Relaxed structures: NiFe

The Fe and Ni atoms of NiFe were arranged in different patterns on the sites that they share. All patterns used one cell of 8 atoms, and the atoms and the lattice relaxed.

NiFe (Pmmm), spin-polarized, relaxed in PBEsol:
{"group": "Pmmm", "cell": {"a": 2.469, "b": 2.47, "c": 3.529}, "sites": [["Fe", "1g", 0, 0.5, 0.5], ["Ni", "1b", 0.5, 0, 0]]}

NiFe (C2/c), spin-polarized, relaxed in PBEsol:
{"group": "C2/c", "cell": {"a": 4.954, "b": 9.91, "c": 4.292, "beta": 124.85}, "sites": [["Fe", "4e", 0, 0.3084, 0.75], ["Fe", "4e", 0, 0.4369, 0.25], ["Ni", "4e", 0, 0.0623, 0.75], ["Ni", "4e", 0, 0.1876, 0.25]]}

NiFe (Fmmm), spin-polarized, relaxed in PBEsol:
{"group": "Fmmm", "cell": {"a": 4.917, "b": 7.039, "c": 9.992}, "sites": [["Fe", "8e", 0.25, 0.25, 0], ["Fe", "8i", 0, 0, 0.3676], ["Ni", "8f", 0.25, 0.25, 0.25], ["Ni", "8i", 0, 0, 0.1231]]}
